Trigonal Mg2Cd4Se5Te from first principles

The starting structure is that of CdSe (P6_3mc), with 1/6 of the Se replaced by Te and 1/3 of the Cd replaced by Mg in one ordered arrangement.

Method
We optimised the atoms and lattice with plane-wave r2SCAN in our DFT code, keeping the symmetry. We then ran G0W0@HSE06 (VASP) on the result. For comparison we relaxed it with PBEsol (our DFT code).

Computing times, on virtual CPUs of a shared AMD EPYC server
Method | k-points | One run
r2SCAN (our DFT code) | 7×7×1 | 80 s on 1 CPU
PBEsol (our DFT code) | 7×7×1 | 45 s on 1 CPU
r2SCAN+SOC (our DFT code) | 7×7×1 | 84 s on 2 CPUs
MGGAC (VASP) | 7×7×1 | not given
HISS (our DFT code) | 4×4×1 | 55 s on 2 CPUs
HSE06 (our DFT code) | 4×4×1 | 58 s on 2 CPUs
G0W0@HSE06 (VASP) | 3×3×1 | not given
evGW0@r2SCAN (VASP) | 3×3×1 | not given
One run is the wall time to compute the 12-atom cell from scratch, at fixed geometry with those k-points, plus any analysis of its bands, orbitals and charges, which differs between methods. Semilocal runs correct the energies, forces and stresses of HISS (our DFT code) and HSE06 (our DFT code) for a coarse k-mesh, and a single run's time leaves them out.

The G0W0@HSE06 gap is rough, as its basis and k-mesh aren't fully converged. Spin-orbit coupling is left out of the properties listed below, though the crystal holds Te.

Structure
The crystal is trigonal (P3m1). Its primitive cell in POSCAR format:
Mg2Cd4Se5Te
1.0
4.352 0 0
-2.176 3.769 0
0 0 21.2649
Mg Se Cd Te
2 5 4 1
Direct
0 0 0.1553
0.6667 0.3333 0.6673
0.6667 0.3333 0.1215
0 0 0.6332
0.6667 0.3333 0.4669
0 0 0.9551
0.6667 0.3333 0.7889
0.6667 0.3333 0.3423
0 0 0.5079
0 0 0.8298
0.6667 0.3333 0.9961
0 0 0.2873

Properties
Property | r2SCAN | G0W0@HSE06 | PBEsol
Band gap (eV) | 0.80 | 1.61 | 0.29
Formation energy (eV/atom) | −0.941 | n/a | −0.731
Volume per atom (Å³) | 29.07 | n/a | 28.48
Bulk modulus (GPa) | n/a | n/a | 48
Harmonic-mean electron mass (m_e) | 0.139 | n/a | n/a

In r2SCAN the gap is direct; the valence edge is mainly Te p; the conduction edge is mainly Cd s and Se s. The self-consistent evGW0@r2SCAN in the program VASP gives a band gap of 1.52 eV.

Stability
At 0 K, r2SCAN finds no imaginary vibration at the zone centre.